Relaxed structures: NbSi6C7

Biaxial strain was applied to NbSi6C7 in the (0001) plane. Positive strain is tensile. Indices refer to the conventional cell of the ordered crystal (R3m). The atoms and the rest of the lattice relaxed, so that the only stress is the imposed one.

NbSi6C7 (R3m), -1% biaxial strain in the (0001) plane, relaxed in r2SCAN:
{"group": "R3m", "cell": {"a": 3.082, "c": 54.646}, "sites": [["C", "3a", 0, 0, 0.0033], ["C", "3a", 0, 0, 0.1414], ["C", "3a", 0, 0, 0.2909], ["C", "3a", 0, 0, 0.4287], ["C", "3a", 0, 0, 0.5666], ["C", "3a", 0, 0, 0.716], ["C", "3a", 0, 0, 0.8541], ["Nb", "3a", 0, 0, 0.6063], ["Si", "3a", 0, 0, 0.038], ["Si", "3a", 0, 0, 0.1761], ["Si", "3a", 0, 0, 0.3253], ["Si", "3a", 0, 0, 0.4634], ["Si", "3a", 0, 0, 0.7507], ["Si", "3a", 0, 0, 0.889]]}

NbSi6C7 (R3m), -1% biaxial strain in the (0001) plane, relaxed in PBE:
{"group": "R3m", "cell": {"a": 3.096, "c": 54.919}, "sites": [["C", "3a", 0, 0, 0.0033], ["C", "3a", 0, 0, 0.1414], ["C", "3a", 0, 0, 0.2908], ["C", "3a", 0, 0, 0.4287], ["C", "3a", 0, 0, 0.5667], ["C", "3a", 0, 0, 0.716], ["C", "3a", 0, 0, 0.8541], ["Nb", "3a", 0, 0, 0.6062], ["Si", "3a", 0, 0, 0.038], ["Si", "3a", 0, 0, 0.1762], ["Si", "3a", 0, 0, 0.3253], ["Si", "3a", 0, 0, 0.4634], ["Si", "3a", 0, 0, 0.7507], ["Si", "3a", 0, 0, 0.889]]}

NbSi6C7 (R3m), +1% biaxial strain in the (0001) plane, relaxed in r2SCAN:
{"group": "R3m", "cell": {"a": 3.145, "c": 54.336}, "sites": [["C", "3a", 0, 0, 0.1458], ["C", "3a", 0, 0, 0.2841], ["C", "3a", 0, 0, 0.4333], ["C", "3a", 0, 0, 0.5714], ["C", "3a", 0, 0, 0.7095], ["C", "3a", 0, 0, 0.8586], ["C", "3a", 0, 0, 0.9969], ["Nb", "3a", 0, 0, 0.3935], ["Si", "3a", 0, 0, 0.1107], ["Si", "3a", 0, 0, 0.2492], ["Si", "3a", 0, 0, 0.5364], ["Si", "3a", 0, 0, 0.6748], ["Si", "3a", 0, 0, 0.8236], ["Si", "3a", 0, 0, 0.962]]}

NbSi6C7 (R3m), +1% biaxial strain in the (0001) plane, relaxed in PBE:
{"group": "R3m", "cell": {"a": 3.159, "c": 54.589}, "sites": [["C", "3a", 0, 0, 0.1458], ["C", "3a", 0, 0, 0.2842], ["C", "3a", 0, 0, 0.4332], ["C", "3a", 0, 0, 0.5714], ["C", "3a", 0, 0, 0.7096], ["C", "3a", 0, 0, 0.8586], ["C", "3a", 0, 0, 0.997], ["Nb", "3a", 0, 0, 0.3935], ["Si", "3a", 0, 0, 0.1106], ["Si", "3a", 0, 0, 0.2492], ["Si", "3a", 0, 0, 0.5364], ["Si", "3a", 0, 0, 0.6749], ["Si", "3a", 0, 0, 0.8236], ["Si", "3a", 0, 0, 0.962]]}

NbSi6C7 (R3m), +2% biaxial strain in the (0001) plane, relaxed in r2SCAN:
{"group": "R3m", "cell": {"a": 3.176, "c": 54.182}, "sites": [["C", "3a", 0, 0, 0.1458], ["C", "3a", 0, 0, 0.2842], ["C", "3a", 0, 0, 0.4332], ["C", "3a", 0, 0, 0.5714], ["C", "3a", 0, 0, 0.7097], ["C", "3a", 0, 0, 0.8586], ["C", "3a", 0, 0, 0.9971], ["Nb", "3a", 0, 0, 0.3933], ["Si", "3a", 0, 0, 0.1105], ["Si", "3a", 0, 0, 0.2492], ["Si", "3a", 0, 0, 0.5364], ["Si", "3a", 0, 0, 0.6749], ["Si", "3a", 0, 0, 0.8235], ["Si", "3a", 0, 0, 0.962]]}

NbSi6C7 (R3m), +2% biaxial strain in the (0001) plane, relaxed in PBE:
{"group": "R3m", "cell": {"a": 3.19, "c": 54.427}, "sites": [["C", "3a", 0, 0, 0.1457], ["C", "3a", 0, 0, 0.2843], ["C", "3a", 0, 0, 0.4331], ["C", "3a", 0, 0, 0.5714], ["C", "3a", 0, 0, 0.7099], ["C", "3a", 0, 0, 0.8585], ["C", "3a", 0, 0, 0.9971], ["Nb", "3a", 0, 0, 0.3934], ["Si", "3a", 0, 0, 0.1105], ["Si", "3a", 0, 0, 0.2492], ["Si", "3a", 0, 0, 0.5363], ["Si", "3a", 0, 0, 0.675], ["Si", "3a", 0, 0, 0.8235], ["Si", "3a", 0, 0, 0.9621]]}

NbSi6C7 (R3m), +2% biaxial strain in the (0001) plane, other dimensions held, relaxed in r2SCAN:
{"group": "R3m", "cell": {"a": 3.176, "c": 54.491}, "sites": [["C", "3a", 0, 0, 0.1458], ["C", "3a", 0, 0, 0.2842], ["C", "3a", 0, 0, 0.4332], ["C", "3a", 0, 0, 0.5714], ["C", "3a", 0, 0, 0.7097], ["C", "3a", 0, 0, 0.8586], ["C", "3a", 0, 0, 0.997], ["Nb", "3a", 0, 0, 0.3933], ["Si", "3a", 0, 0, 0.1106], ["Si", "3a", 0, 0, 0.2492], ["Si", "3a", 0, 0, 0.5364], ["Si", "3a", 0, 0, 0.6749], ["Si", "3a", 0, 0, 0.8236], ["Si", "3a", 0, 0, 0.9621]]}

NbSi6C7 (R3m), +2% biaxial strain in the (0001) plane, other dimensions held, relaxed in PBE:
{"group": "R3m", "cell": {"a": 3.19, "c": 54.753}, "sites": [["C", "3a", 0, 0, 0.1457], ["C", "3a", 0, 0, 0.2842], ["C", "3a", 0, 0, 0.4331], ["C", "3a", 0, 0, 0.5714], ["C", "3a", 0, 0, 0.7098], ["C", "3a", 0, 0, 0.8585], ["C", "3a", 0, 0, 0.9971], ["Nb", "3a", 0, 0, 0.3934], ["Si", "3a", 0, 0, 0.1105], ["Si", "3a", 0, 0, 0.2492], ["Si", "3a", 0, 0, 0.5364], ["Si", "3a", 0, 0, 0.675], ["Si", "3a", 0, 0, 0.8235], ["Si", "3a", 0, 0, 0.9621]]}
